Computed properties of Hf3TiTe8 (P2/m)

The starting structure is that of HfTe2 (P-3m1), with 1/4 of the Hf replaced by Ti in one ordered arrangement.

GPAW relaxed the cell in PBE+D3(BJ), with GPAW's PBE PAW data sets, plane waves to 550 eV, Gaussian smearing of 0.1 eV, D3(BJ) dispersion.

Computing times, on virtual CPUs of a shared server
Method | k-points | One run
PBE+D3(BJ) (GPAW) | 5×8×2 | 3.8 min on 8 CPUs
One run is the wall time to compute the 12-atom cell from scratch, at fixed geometry with those k-points, plus any analysis of its bands, orbitals and charges, which differs between methods.

The density of states is a broadened average over interpolated bands, and can be 20% or more from the value at the Fermi level itself. The k-mesh alone can make changes of about 3% in the density of states, so its trend here is hardly resolved.

Property | PBE+D3(BJ)
Formation energy (eV/atom) | −0.785
Volume per atom (Å³) | 27.58
Density of states within 0.4 eV of E_F (states/eV per atom) | 0.33

It has no band gap in PBE+D3(BJ), and the states at the Fermi level are mainly Hf d, Ti d and Te p.

The crystal is monoclinic (P2/m). Its primitive cell in POSCAR format:
Hf3TiTe8
1.0
6.6596 0 0
0 3.8356 0
-0.0358 0 12.9542
Ti Te Hf
1 8 3
Direct
0.5 0.5 0.5
0.3339 0 0.1393
0.1744 0.5 0.3641
0.3419 0 0.6324
0.1666 0.5 0.86
0.8334 0.5 0.14
0.6581 0 0.3676
0.8256 0.5 0.6359
0.6661 0 0.8607
0 0 0
0 0 0.5
0.5 0.5 0